Relaxed structures: SnGe3O8

A uniaxial stress strained SnGe3O8 along [010]. Positive strain is tensile. Indices refer to the conventional cell of the ordered crystal (Cmmm). On the tetragonal axes of the simpler crystal in which Ge and Sn aren't told apart, [010] is of the type <110>. The atoms and the rest of the lattice relaxed, so that the only stress is the imposed one.

SnGe3O8 (Cmmm), -2.4% uniaxial strain along [010], relaxed in PBEsol (GPAW):
{"group": "Cmmm", "cell": {"a": 6.275, "b": 6.326, "c": 6.004}, "sites": [["Ge", "2d", 0, 0, 0.5], ["Ge", "4l", 0, 0.5, 0.2566], ["O", "4g", 0.1822, 0.5, 0], ["O", "4h", 0.1956, 0.5, 0.5], ["O", "8n", 0, 0.2003, 0.2649], ["Sn", "2a", 0, 0, 0]]}

SnGe3O8 (Cmmm), -1.2% uniaxial strain along [010], relaxed in PBEsol (GPAW):
{"group": "Cmmm", "cell": {"a": 6.336, "b": 6.352, "c": 5.978}, "sites": [["Ge", "2d", 0, 0, 0.5], ["Ge", "4l", 0, 0.5, 0.2565], ["O", "4i", 0, 0.3178, 0], ["O", "4j", 0, 0.3048, 0.5], ["O", "8o", 0.2, 0, 0.2651], ["Sn", "2a", 0, 0, 0]]}

SnGe3O8 (Cmmm), +1.2% uniaxial strain along [010], relaxed in PBEsol (GPAW):
{"group": "Cmmm", "cell": {"a": 6.358, "b": 6.506, "c": 5.93}, "sites": [["Ge", "2d", 0, 0, 0.5], ["Ge", "4l", 0, 0.5, 0.2564], ["O", "4i", 0, 0.3181, 0], ["O", "4j", 0, 0.3061, 0.5], ["O", "8o", 0.1993, 0, 0.2653], ["Sn", "2a", 0, 0, 0]]}

SnGe3O8 (Cmmm), +2.4% uniaxial strain along [010], relaxed in PBEsol (GPAW):
{"group": "Cmmm", "cell": {"a": 6.369, "b": 6.583, "c": 5.909}, "sites": [["Ge", "2d", 0, 0, 0.5], ["Ge", "4l", 0, 0.5, 0.2564], ["O", "4i", 0, 0.3185, 0], ["O", "4j", 0, 0.3071, 0.5], ["O", "8o", 0.1989, 0, 0.2655], ["Sn", "2a", 0, 0, 0]]}

SnGe3O8 (Cmmm), +2.4% uniaxial strain along [010], other dimensions held, relaxed in PBEsol (GPAW):
{"group": "Cmmm", "cell": {"a": 6.347, "b": 6.583, "c": 5.953}, "sites": [["Ge", "2d", 0, 0, 0.5], ["Ge", "4l", 0, 0.5, 0.2565], ["O", "4i", 0, 0.3185, 0], ["O", "4j", 0, 0.3071, 0.5], ["O", "8o", 0.1987, 0, 0.2654], ["Sn", "2a", 0, 0, 0]]}
